Relaxed structures: InB4Sb5

One point defect at a time was put into InB4Sb5: B vacancy (site 1 of 2); Sb vacancy (next to 2 B). The perfect cell has 30 atoms. Its lattice was held, and the atoms relaxed.

InB4Sb5 (Cm), relaxed in PBEsol (our DFT code):
{"group": "Cm", "cell": {"a": 6.642, "b": 19.74, "c": 3.748, "beta": 124.35}, "sites": [["B", "4b", 0.0026, 0.39, 0.0081], ["B", "4b", 0.0063, 0.2082, 0.0099], ["In", "2a", 0.014, 0, 0.996], ["Sb", "2a", 0.1513, 0.5, 0.1335], ["Sb", "4b", 0.2656, 0.2995, 0.2693], ["Sb", "4b", 0.2679, 0.1193, 0.273]]}

A neutral B vacancy (site 1 of 2) in InB4Sb5 (Cm), 30-atom cell, relaxed in PBEsol (our DFT code):
29
Lattice="-3.7479 0 -5.484 -7.4959 0 5.484 -1.874 9.8702 -2.742" pbc="T T T"
Sb -7.551 9.864 -6.395
B -7.505 7.688 -5.525
Sb -5.628 3.938 -4.228
Sb -9.357 7.518 -4.196
Sb -5.638 7.538 -4.219
B -5.629 2.147 -2.769
B -5.634 5.745 -2.796
In -5.885 9.862 -2.751
B -1.887 2.137 -2.736
B -9.36 5.778 -2.745
Sb -7.563 2.368 -1.566
Sb -3.775 2.315 -1.474
Sb -3.759 5.889 -1.476
Sb -11.249 5.935 -1.447
Sb -7.485 5.872 -1.438
In -7.215 0.07 -0.071
B -11.257 4.116 -0.054
B -7.474 4.058 -0.028
B -3.771 4.089 -0.039
B -7.482 7.63 -0.02
B -11.24 7.742 -0.013
Sb -9.379 3.937 1.27
Sb -9.361 7.51 1.283
Sb -5.632 3.96 1.352
Sb -9.283 0.015 1.826
Sb -5.615 0.011 2.302
B -9.372 5.741 2.708
Sb -7.423 2.436 3.879
In -7.476 0.093 5.333

A neutral B vacancy (site 1 of 2) in InB4Sb5 (Cm), 30-atom cell, relaxed in LDA (CP2K) (doubtful):
29
Lattice="-3.7482 0 -5.459 -7.4964 0 5.459 -1.8741 9.7493 -2.7295" pbc="T T T"
Sb -7.54 9.743 -6.386
B -7.503 7.598 -5.491
Sb -5.628 3.889 -4.207
Sb -9.354 7.431 -4.179
Sb -5.637 7.451 -4.201
B -5.621 2.116 -2.753
B -5.633 5.683 -2.777
B -1.898 2.106 -2.725
B -9.359 5.713 -2.727
In -5.871 9.74 -2.728
Sb -7.537 2.322 -1.551
Sb -3.774 2.278 -1.468
Sb -3.758 5.82 -1.468
Sb -7.484 5.808 -1.431
Sb -11.252 5.862 -1.445
B -11.262 4.059 -0.053
In -7.223 0.059 -0.045
B -7.477 4.006 -0.023
B -3.768 4.033 -0.036
B -11.244 7.647 -0.011
B -7.479 7.552 -0.011
Sb -9.385 3.887 1.26
Sb -5.63 3.91 1.342
Sb -9.365 7.424 1.266
Sb -9.302 0.012 1.795
Sb -5.608 0.037 2.267
B -9.376 5.68 2.694
Sb -7.45 2.39 3.864
In -7.482 0.082 5.313

A neutral Sb vacancy (next to 2 B) in InB4Sb5 (Cm), 30-atom cell, relaxed in PBEsol (our DFT code):
29
Lattice="-3.7479 0 -5.484 -7.4959 0 5.484 -1.874 9.8702 -2.742" pbc="T T T"
B -7.524 7.743 -5.475
Sb -5.588 7.538 -4.294
Sb -5.638 3.936 -4.211
Sb -9.396 7.638 -4.155
Sb -5.517 0 -3.658
B -9.357 5.772 -2.831
B -5.622 5.779 -2.813
B -5.65 2.128 -2.733
Sb -3.714 2.333 -1.552
Sb -11.242 5.827 -1.528
Sb -7.492 5.925 -1.48
Sb -3.764 5.934 -1.469
Sb -7.522 2.232 -1.413
In -3.707 0 -0.108
B -11.269 4.023 -0.081
B -7.483 4.098 -0.089
B -3.748 4.091 -0.071
B -11.214 7.483 -0.044
B -7.488 7.728 -0.018
In -10.739 0 0.335
In -8.026 0 0.363
Sb -9.368 4.043 1.214
Sb -9.383 7.67 1.245
Sb -5.618 3.945 1.262
Sb -5.704 0 1.789
B -5.614 2.142 2.724
B -9.34 2.387 2.698
B -9.395 5.848 2.661
Sb -7.509 2.2 3.987

A neutral Sb vacancy (next to 2 B) in InB4Sb5 (Cm), 30-atom cell, relaxed in LDA (CP2K) (doubtful):
29
Lattice="-3.7482 0 -5.459 -7.4964 0 5.459 -1.8741 9.7493 -2.7295" pbc="T T T"
B -7.518 7.652 -5.449
Sb -5.592 7.453 -4.268
Sb -5.637 3.888 -4.189
Sb -9.398 7.549 -4.15
Sb -5.501 0 -3.663
B -9.36 5.709 -2.817
B -5.623 5.713 -2.792
B -5.644 2.097 -2.719
Sb -3.718 2.297 -1.539
Sb -11.241 5.764 -1.517
Sb -7.495 5.852 -1.475
Sb -3.763 5.861 -1.46
Sb -7.524 2.2 -1.421
In -3.706 0 -0.087
B -11.267 3.973 -0.072
B -7.486 4.04 -0.087
B -3.748 4.037 -0.063
B -11.218 7.384 -0.019
B -7.494 7.637 -0.021
In -10.732 0 0.317
In -8.029 0 0.33
Sb -9.367 3.985 1.213
Sb -9.38 7.577 1.24
Sb -5.621 3.897 1.255
Sb -5.723 0 1.755
B -5.62 2.113 2.708
B -9.343 2.365 2.71
B -9.393 5.776 2.657
Sb -7.506 2.172 3.969
